Relaxed structures: GeSb2Se2Te2

In GeSb2Se2Te2, one Se atom in 8 was replaced by P, As or Br. All runs used one cell of 28 atoms, in which the atoms and the lattice relaxed.

GeSb2Se2Te2 (R-3m), relaxed in TPSS (VASP):
{"group": "R-3m", "cell": {"a": 4.148, "c": 38.68}, "sites": [["Ge", "3a", 0, 0, 0], ["Sb", "6c", 0, 0, 0.1368], ["Se", "6c", 0, 0, 0.295], ["Te", "6c", 0, 0, 0.424]]}

P substituting for Se in GeSb2Se2Te2 (R-3m), 1 in 8, relaxed in PBEsol (VASP):
28
Lattice="8.1881 0.0276 0.0025 4.0702 -7.0497 0 -4.0899 2.3385 -12.6035" pbc="T T T"
Se 1.959 -3.571 -11.213
Se 5.988 -3.564 -11.221
Se -0.12 -0.072 -11.249
Se 3.98 -0.085 -11.221
Te -0.009 -2.312 -9.166
Te -2.005 1.144 -9.166
Te 2.055 1.184 -9.191
Te 4.151 -2.306 -9.115
Sb 4.101 -4.671 -7.382
Sb 8.196 -4.67 -7.432
Sb 2.078 -1.166 -7.382
Sb 6.281 -1.076 -7.156
Sb 6.165 -3.55 -5.208
Sb 2.012 -3.54 -5.22
Sb 0.091 0.05 -5.213
Sb 4.08 0.061 -5.208
Te 4.098 -2.336 -3.485
Te 10.238 -5.852 -3.398
Te 8.193 -2.311 -3.398
Te 6.337 -5.743 -3.15
P 8.042 -4.759 -1.519
Se 3.971 -4.744 -1.479
Se 1.949 -1.243 -1.479
Se 6.053 -1.207 -1.507
Ge 8.142 -6.915 -0.081
Ge 6.225 -3.594 -0.081
Ge 2.065 -3.51 -0.009
Ge 8.16 0.009 -0.014

P substituting for Se in GeSb2Se2Te2 (R-3m), 1 in 8, relaxed in LDA (CP2K):
28
Lattice="8.2098 0.0367 -0.0064 4.0732 -7.055 0 -4.0845 2.3451 -12.4786" pbc="T T T"
Se 1.971 -3.568 -11.099
Se 6.01 -3.558 -11.118
Se -0.119 -0.071 -11.122
Se 3.998 -0.075 -11.118
Te 0.001 -2.317 -9.08
Te -2.004 1.156 -9.08
Te 2.072 1.194 -9.113
Te 4.151 -2.309 -9.035
Sb 8.219 -4.664 -7.363
Sb 4.119 -4.671 -7.312
Sb 2.09 -1.156 -7.312
Sb 6.294 -1.072 -7.11
Sb 2.028 -3.535 -5.175
Sb 6.18 -3.533 -5.172
Sb 0.076 0.041 -5.18
Sb 4.106 0.06 -5.172
Te 4.115 -2.33 -3.453
Te 10.27 -5.843 -3.382
Te 8.223 -2.298 -3.382
Te 6.345 -5.746 -3.151
P 8.042 -4.766 -1.493
Se 6.071 -1.201 -1.467
Se 3.972 -4.744 -1.444
Se 1.953 -1.247 -1.444
Ge 8.17 -6.902 -0.081
Ge 6.256 -3.587 -0.081
Ge 2.093 -3.497 -0.009
Ge 8.185 0.02 -0.021

As substituting for Se in GeSb2Se2Te2 (R-3m), 1 in 8, relaxed in PBEsol (VASP):
28
Lattice="8.1924 -0.0194 -0.0118 4.113 -7.0851 -0.0118 -4.0835 2.3576 -12.6363" pbc="T T T"
Ge 8.217 -4.747 -12.638
Ge 1.993 -1.154 -12.641
Se 2.184 -3.602 -11.235
Se 6.233 -3.602 -11.229
Se 0.084 -0.052 -11.246
Se 4.208 -0.095 -11.235
Te -0.012 -2.331 -9.164
Te -2.071 1.192 -9.209
Te 2.01 1.171 -9.164
Te 4.03 -2.33 -9.146
Sb 4.068 -4.702 -7.396
Sb 8.183 -4.728 -7.444
Sb 6.103 -1.177 -7.396
Sb 1.911 -1.107 -7.2
Sb -0.087 0.047 -5.265
Sb 2.017 -3.564 -5.209
Sb 6.153 -3.556 -5.24
Sb 4.092 0.03 -5.209
Te 4.078 -2.358 -3.473
Te 6.13 -5.896 -3.42
Te 8.168 -2.366 -3.42
Te 10.076 -5.821 -3.237
Se 4.197 -4.764 -1.469
As 8.267 -4.776 -1.533
Se 6.221 -1.257 -1.469
Se 2.13 -1.233 -1.482
Ge 8.191 -7.058 -0.044
Ge 10.205 -3.57 -0.044

As substituting for Se in GeSb2Se2Te2 (R-3m), 1 in 8, relaxed in LDA (CP2K):
28
Lattice="8.217 -0.0323 0.0007 4.1365 -7.1 0.0007 -4.1185 2.3778 -12.5161" pbc="T T T"
Ge 8.219 -4.749 -12.49
Se 2.188 -3.608 -11.112
Se 6.252 -3.613 -11.102
Se 0.083 -0.051 -11.129
Se 4.216 -0.096 -11.112
Te -0.023 -2.329 -9.075
Te 4.049 -2.341 -9.052
Te -2.092 1.204 -9.111
Te 2.003 1.179 -9.075
Sb 4.074 -4.705 -7.305
Sb 8.196 -4.736 -7.346
Sb 6.109 -1.181 -7.305
Sb 1.908 -1.105 -7.135
Sb 2.022 -3.553 -5.162
Sb 6.163 -3.562 -5.179
Sb -0.076 0.041 -5.222
Sb 4.085 0.02 -5.162
Te 6.144 -5.902 -3.375
Te 4.083 -2.361 -3.427
Te 8.18 -2.375 -3.375
Te 10.101 -5.835 -3.21
As 8.311 -4.802 -1.48
Se 4.221 -4.781 -1.425
Se 6.248 -1.27 -1.425
Se 2.141 -1.239 -1.446
Ge 8.211 -7.067 -0.025
Ge 10.223 -3.583 -0.025
Ge 6.089 -3.519 0.001

Br substituting for Se in GeSb2Se2Te2 (R-3m), 1 in 8, relaxed in PBEsol (VASP):
28
Lattice="8.1649 0 0 4.0825 -7.0967 -0.0069 -4.0825 2.3531 -12.9288" pbc="T T T"
Ge -1.923 -1.072 -12.842
Ge 1.911 -1.072 -12.842
Ge -0.006 2.259 -12.837
Se 2.044 -3.503 -11.412
Se 6.109 -3.503 -11.412
Se -0.006 0.028 -11.351
Se 4.076 0.092 -11.422
Te 4.076 -2.471 -9.753
Te -0.006 -2.443 -9.267
Te -2.098 1.177 -9.28
Te 2.086 1.177 -9.28
Sb 2.15 -1.277 -7.662
Sb 6.002 -1.277 -7.662
Sb 4.076 -4.662 -7.648
Sb 8.159 -4.774 -7.354
Sb -0.006 -0.043 -5.68
Sb 2.117 -3.525 -5.337
Sb 6.036 -3.525 -5.337
Sb 4.076 -0.145 -5.319
Te 6.05 -5.989 -3.736
Te 10.268 -5.989 -3.736
Te 8.159 -2.299 -3.725
Te 4.076 -2.459 -3.27
Br 8.159 -4.694 -1.495
Se 4.076 -4.591 -1.453
Se 2.01 -1.131 -1.42
Se 6.143 -1.131 -1.42
Ge 8.159 -0.149 0

Br substituting for Se in GeSb2Se2Te2 (R-3m), 1 in 8, relaxed in TPSS (VASP):
28
Lattice="8.2312 0 0 4.1156 -7.218 -0.0256 -4.1156 2.3598 -13.4785" pbc="T T T"
Ge -1.979 -0.981 -13.381
Ge 1.967 -0.981 -13.381
Ge -0.006 2.274 -13.387
Se 2.082 -3.534 -11.876
Se 6.137 -3.534 -11.876
Se -0.006 0.101 -11.859
Se 4.11 0.095 -11.936
Te 4.11 -2.687 -10.449
Te -0.006 -2.529 -9.491
Te -2.138 1.138 -9.49
Te 2.126 1.138 -9.49
Sb 4.11 -4.702 -8.042
Sb 2.202 -1.395 -7.986
Sb 6.017 -1.395 -7.986
Sb 8.225 -4.967 -7.485
Sb -0.006 -0.16 -6.167
Sb 4.11 -0.192 -5.552
Sb 2.198 -3.618 -5.549
Sb 6.021 -3.618 -5.549
Te 6.088 -6.14 -4.092
Te 10.363 -6.14 -4.092
Te 8.225 -2.315 -4.097
Te 4.11 -2.658 -3.264
Br 8.225 -4.601 -1.586
Se 4.11 -4.557 -1.524
Se 2.001 -1.107 -1.411
Se 6.218 -1.107 -1.411
Ge 8.225 -0.293 -0.024

Br substituting for Se in GeSb2Se2Te2 (R-3m), 1 in 8, relaxed in LDA (CP2K):
28
Lattice="8.2364 0 0 4.1182 -7.1736 -0.0084 -4.1182 2.3755 -12.5667" pbc="T T T"
Ge 4.112 2.222 -12.552
Ge -1.916 -1.113 -12.495
Ge 1.903 -1.113 -12.495
Ge -0.006 2.26 -12.478
Se 2.066 -3.558 -11.079
Se 6.158 -3.558 -11.079
Se 4.112 0.087 -11.079
Se -0.006 0.009 -11.048
Te 4.112 -2.477 -9.356
Te -0.006 -2.457 -9.056
Te -2.107 1.192 -9.061
Te 2.095 1.192 -9.061
Sb 4.112 -4.771 -7.396
Sb 2.127 -1.26 -7.42
Sb 6.097 -1.26 -7.42
Sb 8.23 -4.807 -7.216
Sb -0.006 -0.029 -5.447
Sb 2.092 -3.574 -5.229
Sb 6.132 -3.574 -5.229
Sb 4.112 -0.091 -5.207
Te 6.116 -6.033 -3.597
Te 10.345 -6.033 -3.597
Te 8.23 -2.351 -3.581
Te 4.112 -2.448 -3.307
Br 8.23 -4.769 -1.423
Se 4.112 -4.644 -1.418
Se 2.031 -1.16 -1.39
Se 6.193 -1.16 -1.39
